Relaxed structures: ZnSnO3

In ZnSnO3, one O atom in 24 was replaced by H or Br. All runs used one cell of 40 atoms, in which the atoms and the lattice relaxed.

H substituting for O in ZnSnO3 (R3c), 1 in 24, relaxed in r2SCAN:
40
Lattice="-5.2783 3.038 -4.6993 5.3013 3.0753 -4.701 -0.0208 -6.1034 -4.6937" pbc="T T T"
Zn -2.646 -1.531 -11.735
Zn 2.636 -1.512 -11.733
O 0.732 -1.645 -11.055
O -1.804 0.156 -11.066
O 1.066 1.556 -11.117
Sn 0.057 0.09 -10.193
Zn -2.631 1.516 -9.378
Zn 2.674 1.518 -9.358
H -1.05 -1.533 -8.768
O -3.67 -0.06 -8.766
O 1.828 3.213 -8.752
O -3.428 -3.202 -8.7
O 1.86 -3.145 -8.744
O 4.434 -1.336 -8.735
O 1.558 -0.049 -8.721
O -0.748 1.36 -8.713
O -1.016 4.543 -8.734
Sn -2.642 -1.538 -7.759
Sn 2.631 -1.52 -7.76
Sn 0.017 3.057 -7.798
Zn 0.04 0.082 -6.949
O 0.966 -1.579 -6.458
O 0.754 -4.684 -6.384
O -1.847 -0.105 -6.42
O 3.397 -0.11 -6.382
O -4.424 1.689 -6.392
O 0.888 1.74 -6.385
O -1.573 3.008 -6.364
O 3.708 3.027 -6.398
O -1.837 -2.893 -6.343
Sn -0.009 -3.052 -5.414
Sn -2.638 1.514 -5.411
Sn 2.683 1.545 -5.406
Zn 0.042 3.019 -4.815
Zn -0.015 -6.091 -4.703
O 1.808 0.169 -4.052
O -1.014 1.5 -4.055
O -0.744 -1.633 -4.027
Sn 0.015 0.022 -3.063
Zn -0.032 -3.005 -2.386

H substituting for O in ZnSnO3 (R3c), 1 in 24, relaxed in PBEsol:
40
Lattice="-5.2844 3.0426 -4.6956 5.3069 3.0822 -4.6952 -0.023 -6.1118 -4.6869" pbc="T T T"
O 1.078 1.58 -11.095
O 0.736 -1.653 -11.029
O -1.819 0.154 -11.042
Sn 0.058 0.098 -10.197
Zn -2.636 1.518 -9.383
Zn 2.674 1.524 -9.365
H -1.038 -1.549 -8.765
O -3.444 -3.216 -8.679
O 1.848 -3.16 -8.721
O 4.452 -1.338 -8.714
O -3.682 -0.044 -8.746
O 1.547 -0.034 -8.702
O -0.758 1.349 -8.698
O 1.843 3.219 -8.732
O -1.024 4.568 -8.714
Sn -2.639 -1.539 -7.765
Sn 2.633 -1.521 -7.76
Sn 0.015 3.063 -7.8
Zn 0.041 0.087 -6.963
Zn -2.628 4.58 -7.047
Zn 2.658 4.601 -7.045
O 0.763 -4.701 -6.366
O 0.969 -1.567 -6.445
O -1.838 -0.116 -6.405
O 3.411 -0.121 -6.365
O -4.447 1.69 -6.375
O 0.875 1.743 -6.371
O -1.573 3.025 -6.352
O 3.714 3.049 -6.381
O -1.856 -2.899 -6.325
Sn -0.011 -3.056 -5.417
Sn -2.641 1.516 -5.416
Sn 2.686 1.549 -5.409
Zn 0.038 3.026 -4.815
O -0.759 -1.646 -4.013
O 1.824 0.166 -4.04
O -1.023 1.519 -4.039
Sn 0.013 0.023 -3.069
Zn -0.031 -3.009 -2.394
Zn 0.006 0.013 -0.023

Br substituting for O in ZnSnO3 (R3c), 1 in 24, relaxed in r2SCAN:
40
Lattice="-5.2567 3.0696 -4.7056 5.5216 3.1338 -4.9633 0.0769 -6.087 -4.7585" pbc="T T T"
Zn 2.886 -1.496 -11.935
O 0.978 -1.518 -11.435
O -1.526 0.233 -11.434
O 1.182 1.768 -11.395
Sn 0.302 0.242 -10.499
Zn 5.539 -2.963 -9.69
Zn 2.986 1.681 -9.427
O 1.945 0.063 -9.188
O 2.183 -3.073 -9.089
O 4.712 -1.253 -9.082
O -0.601 1.567 -9.138
O -0.777 4.589 -9.017
O 2.072 3.354 -8.943
O -3.344 -3.092 -8.833
O -3.547 -0.027 -8.84
Br -0.514 -1.44 -8.733
Sn 2.858 -1.425 -8.052
Sn 0.191 3.087 -8.048
Sn -2.789 -1.507 -7.655
Zn -2.461 4.609 -7.201
O 3.59 0.055 -6.791
O 1.078 1.7 -6.659
O 3.985 3.074 -6.675
O 0.962 -4.567 -6.593
O -1.449 2.971 -6.577
O -1.736 -2.925 -6.494
O 1.28 -1.544 -6.418
O -1.854 -0.096 -6.385
Zn 0.096 0.018 -6.442
O -4.351 1.755 -6.45
Sn 2.921 1.576 -5.635
Sn 0.098 -3.064 -5.508
Sn -2.596 1.597 -5.427
Zn 0.29 2.778 -5.126
Zn 2.722 -1.517 -4.813
O -0.846 1.395 -4.301
O 1.921 0.251 -4.215
O -0.608 -1.575 -4.128
Sn 0.133 0.077 -3.088
Zn -0.083 -2.894 -2.472

Br substituting for O in ZnSnO3 (R3c), 1 in 24, relaxed in PBEsol:
40
Lattice="-5.2629 3.0703 -4.7043 5.5221 3.1301 -4.9581 0.0776 -6.0935 -4.7613" pbc="T T T"
O 0.972 -1.557 -11.409
O -1.548 0.224 -11.423
O 1.187 1.774 -11.373
Sn 0.292 0.229 -10.504
Zn 2.984 1.686 -9.467
O 1.947 0.069 -9.195
O 2.172 -3.094 -9.075
O 4.726 -1.266 -9.068
O -0.619 1.548 -9.134
O -0.792 4.599 -8.997
O 2.085 3.355 -8.922
O -3.362 -3.115 -8.823
O -3.559 -0.018 -8.828
Br -0.491 -1.433 -8.692
Sn 2.857 -1.425 -8.06
Sn 0.184 3.074 -8.061
Sn -2.795 -1.517 -7.668
Zn -2.464 4.611 -7.226
Zn 2.795 4.582 -7.185
O 3.603 0.039 -6.781
O 1.07 1.686 -6.662
O 3.988 3.085 -6.66
O 0.977 -4.587 -6.583
O -1.452 2.982 -6.57
O -1.743 -2.947 -6.504
O 1.284 -1.539 -6.404
O -1.86 -0.123 -6.357
Zn 0.088 0.018 -6.397
O -4.375 1.751 -6.436
Sn 2.917 1.571 -5.64
Sn 0.096 -3.073 -5.516
Sn -2.598 1.602 -5.433
Zn 0.286 2.818 -5.153
Zn 5.461 3.12 -4.95
Zn 2.722 -1.524 -4.829
O -0.827 1.403 -4.327
O 1.934 0.242 -4.206
O -0.617 -1.583 -4.127
Sn 0.132 0.08 -3.094
Zn -0.079 -2.9 -2.488
